Relaxed structures: TiAg2Al

In TiAg2Al, a fraction x of the Ag atoms was replaced by Ni. Every composition used one cell of 16 atoms with 8 of these sites, and the atoms and the lattice relaxed.

TiAg2Al (Fm-3m), relaxed in vdW-DF2 (VASP):
{"group": "Fm-3m", "cell": {"a": 6.603}, "sites": [["Ag", "8c", 0.25, 0.25, 0.25], ["Al", "4b", 0, 0, 0.5], ["Ti", "4a", 0, 0, 0]]}

TiAg2Al (Fm-3m), relaxed in r2SCAN+rVV10 (our DFT code):
{"group": "Fm-3m", "cell": {"a": 6.383}, "sites": [["Ag", "8c", 0.25, 0.25, 0.25], ["Al", "4b", 0, 0, 0.5], ["Ti", "4a", 0, 0, 0]]}

Ti4Ni3Ag5Al4 (P-43m), relaxed in PBEsol (our DFT code):
{"group": "P-43m", "cell": {"a": 6.175}, "sites": [["Ag", "1a", 0, 0, 0], ["Ag", "1b", 0.5, 0.5, 0.5], ["Ag", "3c", 0, 0.5, 0.5], ["Al", "4e", 0.2452, 0.2452, 0.2452], ["Ni", "3d", 0, 0, 0.5], ["Ti", "4e", 0.2424, 0.2424, 0.7576]]}

Ti4Ni3Ag5Al4 (P-43m), relaxed in vdW-DF2 (VASP):
{"group": "P-43m", "cell": {"a": 6.383}, "sites": [["Ag", "1a", 0, 0, 0], ["Ag", "1b", 0.5, 0.5, 0.5], ["Ag", "3c", 0, 0.5, 0.5], ["Al", "4e", 0.244, 0.244, 0.244], ["Ni", "3d", 0, 0, 0.5], ["Ti", "4e", 0.2416, 0.2416, 0.7584]]}

Ti4Ni3Ag5Al4 (P-43m), relaxed in r2SCAN+rVV10 (our DFT code):
{"group": "P-43m", "cell": {"a": 6.188}, "sites": [["Ag", "1a", 0, 0, 0], ["Ag", "1b", 0.5, 0.5, 0.5], ["Ag", "3c", 0, 0.5, 0.5], ["Al", "4e", 0.245, 0.245, 0.245], ["Ni", "3d", 0, 0, 0.5], ["Ti", "4e", 0.2424, 0.2424, 0.7576]]}

Ti4Ni3Ag5Al4 (P-43m), relaxed in HSE06 (our DFT code):
{"group": "P-43m", "cell": {"a": 6.211}, "sites": [["Ag", "1a", 0, 0, 0], ["Ag", "1b", 0.5, 0.5, 0.5], ["Ag", "3c", 0, 0.5, 0.5], ["Al", "4e", 0.2445, 0.2445, 0.2445], ["Ni", "3d", 0, 0, 0.5], ["Ti", "4e", 0.242, 0.242, 0.758]]}

Ti4Ni5Ag3Al4 (P-43m), relaxed in PBEsol (our DFT code):
{"group": "P-43m", "cell": {"a": 6.044}, "sites": [["Ag", "3d", 0, 0, 0.5], ["Al", "4e", 0.2531, 0.2531, 0.7469], ["Ni", "1a", 0, 0, 0], ["Ni", "1b", 0.5, 0.5, 0.5], ["Ni", "3c", 0, 0.5, 0.5], ["Ti", "4e", 0.2648, 0.2648, 0.2648]]}

Ti4Ni5Ag3Al4 (P-43m), relaxed in vdW-DF2 (VASP):
{"group": "P-43m", "cell": {"a": 6.237}, "sites": [["Ag", "3d", 0, 0, 0.5], ["Al", "4e", 0.2539, 0.2539, 0.7461], ["Ni", "1a", 0, 0, 0], ["Ni", "1b", 0.5, 0.5, 0.5], ["Ni", "3c", 0, 0.5, 0.5], ["Ti", "4e", 0.2671, 0.2671, 0.2671]]}

Ti4Ni5Ag3Al4 (P-43m), relaxed in r2SCAN+rVV10 (our DFT code):
{"group": "P-43m", "cell": {"a": 6.053}, "sites": [["Ag", "3d", 0, 0, 0.5], ["Al", "4e", 0.2531, 0.2531, 0.7469], ["Ni", "1a", 0, 0, 0], ["Ni", "1b", 0.5, 0.5, 0.5], ["Ni", "3c", 0, 0.5, 0.5], ["Ti", "4e", 0.2646, 0.2646, 0.2646]]}

Ti4Ni5Ag3Al4 (P-43m), relaxed in HSE06 (our DFT code):
{"group": "P-43m", "cell": {"a": 6.073}, "sites": [["Ag", "3d", 0, 0, 0.5], ["Al", "4e", 0.2528, 0.2528, 0.7472], ["Ni", "1a", 0, 0, 0], ["Ni", "1b", 0.5, 0.5, 0.5], ["Ni", "3c", 0, 0.5, 0.5], ["Ti", "4e", 0.2671, 0.2671, 0.2671]]}

Ti4Ni7AgAl4 (P-43m), relaxed in PBEsol (our DFT code):
{"group": "P-43m", "cell": {"a": 5.901}, "sites": [["Ag", "1a", 0, 0, 0], ["Al", "4e", 0.2542, 0.2542, 0.2542], ["Ni", "1b", 0.5, 0.5, 0.5], ["Ni", "3c", 0, 0.5, 0.5], ["Ni", "3d", 0, 0, 0.5], ["Ti", "4e", 0.2587, 0.2587, 0.7413]]}

Ti4Ni7AgAl4 (P-43m), relaxed in vdW-DF2 (VASP):
{"group": "P-43m", "cell": {"a": 6.075}, "sites": [["Ag", "1a", 0, 0, 0], ["Al", "4e", 0.255, 0.255, 0.255], ["Ni", "1b", 0.5, 0.5, 0.5], ["Ni", "3c", 0, 0.5, 0.5], ["Ni", "3d", 0, 0, 0.5], ["Ti", "4e", 0.2593, 0.2593, 0.7407]]}

Ti4Ni7AgAl4 (P-43m), relaxed in r2SCAN+rVV10 (our DFT code):
{"group": "P-43m", "cell": {"a": 5.907}, "sites": [["Ag", "1a", 0, 0, 0], ["Al", "4e", 0.2544, 0.2544, 0.2544], ["Ni", "1b", 0.5, 0.5, 0.5], ["Ni", "3c", 0, 0.5, 0.5], ["Ni", "3d", 0, 0, 0.5], ["Ti", "4e", 0.2584, 0.2584, 0.7416]]}

Ti4Ni7AgAl4 (P-43m), relaxed in HSE06 (our DFT code):
{"group": "P-43m", "cell": {"a": 5.921}, "sites": [["Ag", "1a", 0, 0, 0], ["Al", "4e", 0.2546, 0.2546, 0.2546], ["Ni", "1b", 0.5, 0.5, 0.5], ["Ni", "3c", 0, 0.5, 0.5], ["Ni", "3d", 0, 0, 0.5], ["Ti", "4e", 0.2589, 0.2589, 0.7411]]}

TiNi2Al (Fm-3m), relaxed in vdW-DF2 (VASP):
{"group": "Fm-3m", "cell": {"a": 5.993}, "sites": [["Al", "4b", 0, 0, 0.5], ["Ni", "8c", 0.25, 0.25, 0.25], ["Ti", "4a", 0, 0, 0]]}

TiNi2Al (Fm-3m), relaxed in r2SCAN+rVV10 (our DFT code):
{"group": "Fm-3m", "cell": {"a": 5.832}, "sites": [["Al", "4b", 0, 0, 0.5], ["Ni", "8c", 0.25, 0.25, 0.25], ["Ti", "4a", 0, 0, 0]]}
